Relaxed structures: InGaAlAs3

One point defect at a time was put into InGaAlAs3: Ga vacancy; In vacancy (site 1 of 2); Ga-on-In antisite (site 2 of 2). The perfect cell has 24 atoms. Its lattice was held, and the atoms relaxed.

A neutral Ga vacancy in InGaAlAs3 (Pmm2), 24-atom cell, relaxed in LDA (GPAW):
23
Lattice="-2.4541 -4.0714 5.2015 -2.4541 4.0714 5.2015 -11.0455 0 -5.2113" pbc="T T T"
As -9.792 -0.019 -2.994
Ga -10.424 -2.036 -1.729
As -12.845 -2.036 -1.383
As -6.029 -0.011 -1.425
In -6.718 -2.036 0.064
In -6.657 2.036 0.106
As -9.327 2.036 0.382
As -9.303 -2.036 0.462
As -2.59 0.121 0.625
Al -9.839 0.012 1.72
Al -9.839 4.059 1.72
As -12.246 0.019 2.207
As -5.436 -2.036 2.339
As -5.152 2.036 2.313
As -2.082 2.036 3.311
Ga -13.022 -2.036 3.387
Al -6.022 0.031 3.555
Al -6.022 4.041 3.555
As -8.483 0.011 3.777
In -2.529 0.116 5.139
In -2.529 3.956 5.139
As -5.044 -0.121 5.827
Ga -5.5 2.036 6.924

A neutral In vacancy (site 1 of 2) in InGaAlAs3 (Pmm2), 24-atom cell, relaxed in LDA (GPAW):
{"group": "Amm2", "cell": {"a": 12.213, "b": 8.143, "c": 11.503}, "sites": [["Al", "4c", 0.1714, 0, 0.4993], ["Al", "4c", 0.181, 0, 0.0044], ["As", "2a", 0, 0, 0.11], ["As", "2a", 0, 0, 0.6105], ["As", "4c", 0.3289, 0, 0.6299], ["As", "4c", 0.3552, 0, 0.1219], ["As", "4e", 0.5, 0.2135, 0.8792], ["As", "8f", 0.1784, 0.2493, 0.879], ["Ga", "8f", 0.3416, 0.2479, 0.2495], ["In", "2b", 0.5, 0, 0.4917], ["In", "4d", 0, 0.2498, 0.7524]]}

A neutral Ga-on-In antisite (site 2 of 2) in InGaAlAs3 (Pmm2), 24-atom cell, relaxed in LDA (GPAW):
{"group": "Amm2", "cell": {"a": 12.213, "b": 8.143, "c": 11.503}, "sites": [["Al", "8f", 0.1657, 0.2498, 0.7501], ["As", "2b", 0.5, 0, 0.113], ["As", "2b", 0.5, 0, 0.6113], ["As", "4c", 0.1645, 0, 0.6273], ["As", "4c", 0.1741, 0, 0.132], ["As", "4d", 0, 0.2396, 0.3699], ["As", "8f", 0.3247, 0.2489, 0.8793], ["Ga", "2a", 0, 0, 0.5001], ["Ga", "4c", 0.328, 0, 0.4995], ["Ga", "4c", 0.3311, 0, 0], ["In", "2a", 0, 0, 0.0007], ["In", "4e", 0.5, 0.2495, 0.7501]]}
